Relaxed structures: ZnSe

Films of ZnSe with (110) faces were cut to different thicknesses. Each has the bulk's composition, and bare surfaces. The in-plane lattice was held at the bulk's, and all atoms relaxed.

ZnSe (F-43m), relaxed in PBEsol+D3(BJ) (SIESTA):
{"group": "F-43m", "cell": {"a": 5.637}, "sites": [["Se", "4d", 0.25, 0.25, 0.75], ["Zn", "4a", 0, 0, 0]]}

The (110) surface of ZnSe (F-43m), 6.0 Å film, relaxed in PBEsol+D3(BJ) (SIESTA):
6
Lattice="5.6378 0 0 0 3.9865 0 0 0 16.9871" pbc="T T F"
Se 1.39 0 6.286
Zn 2.598 1.993 6.906
Zn 0.279 0 8.494
Se 4.43 1.993 8.494
Zn 2.598 1.993 10.081
Se 1.39 0 10.701

The (110) surface of ZnSe (F-43m), 8.0 Å film, relaxed in PBEsol+D3(BJ) (SIESTA):
8
Lattice="5.6378 0 0 0 3.9865 0 0 0 18.9807" pbc="T T F"
Se 1.419 0 6.225
Zn 2.526 1.993 7.035
Zn 0.149 0 8.298
Se 4.363 1.993 8.596
Se 1.544 0 10.385
Zn 2.968 1.993 10.683
Zn 5.345 0 11.945
Se 4.238 1.993 12.756

The (110) surface of ZnSe (F-43m), 10.0 Å film, relaxed in PBEsol+D3(BJ) (SIESTA):
10
Lattice="5.6378 0 0 0 3.9865 0 0 0 20.9742" pbc="T T F"
Se 1.352 0 6.266
Zn 2.492 1.993 6.995
Zn 0.152 0 8.393
Se 4.36 1.993 8.505
Se 1.492 0 10.487
Zn 2.936 1.993 10.487
Se 4.36 1.993 12.469
Zn 0.152 0 12.581
Zn 2.492 1.993 13.979
Se 1.352 0 14.708

The (110) surface of ZnSe (F-43m), 12.0 Å film, relaxed in r2SCAN (VASP):
12
Lattice="5.6651 0 0 0 4.0058 0 0 0 22.9678" pbc="T T F"
Se 1.398 0 6.301
Zn 2.512 2.003 6.957
Zn 0.101 0 8.359
Se 4.339 2.003 8.51
Se 1.484 0 10.437
Zn 2.913 2.003 10.531
Zn 0.08 0 12.437
Se 4.316 2.003 12.531
Se 1.507 0 14.458
Zn 2.933 2.003 14.609
Zn 5.345 0 16.011
Se 4.23 2.003 16.667

The (110) surface of ZnSe (F-43m), 12.0 Å film, relaxed in PBEsol+D3(BJ) (SIESTA):
12
Lattice="5.6378 0 0 0 3.9865 0 0 0 22.9678" pbc="T T F"
Se 1.358 0 6.244
Zn 2.481 1.993 7.018
Zn 0.11 0 8.338
Se 4.332 1.993 8.556
Se 1.491 0 10.411
Zn 2.913 1.993 10.568
Zn 0.094 0 12.399
Se 4.31 1.993 12.557
Se 1.513 0 14.411
Zn 2.929 1.993 14.63
Zn 5.299 0 15.95
Se 4.177 1.993 16.724
